Relaxed structures: W

In pure W, one W atom in 32 was replaced by Nb, Ag or Hf. All runs used one cell of 32 atoms, in which the atoms and the lattice relaxed.

Ag substituting for W in W (Im-3m), 1 in 32, relaxed in PBEsol (Quantum ESPRESSO):
{"group": "Fm-3m", "cell": {"a": 12.626}, "sites": [["Ag", "4a", 0, 0, 0], ["W", "4b", 0, 0, 0.5], ["W", "8c", 0.25, 0.25, 0.25], ["W", "24d", 0, 0.25, 0.25], ["W", "24e", 0, 0, 0.2481], ["W", "32f", 0.1245, 0.1245, 0.3755], ["W", "32f", 0.1269, 0.1269, 0.1269]]}

Hf substituting for W in W (Im-3m), 1 in 32, relaxed in PBEsol (Quantum ESPRESSO):
{"group": "Fm-3m", "cell": {"a": 12.648}, "sites": [["Hf", "4a", 0, 0, 0], ["W", "4b", 0, 0, 0.5], ["W", "8c", 0.25, 0.25, 0.25], ["W", "24d", 0, 0.25, 0.25], ["W", "24e", 0, 0, 0.2505], ["W", "32f", 0.1246, 0.1246, 0.3754], ["W", "32f", 0.1267, 0.1267, 0.1267]]}
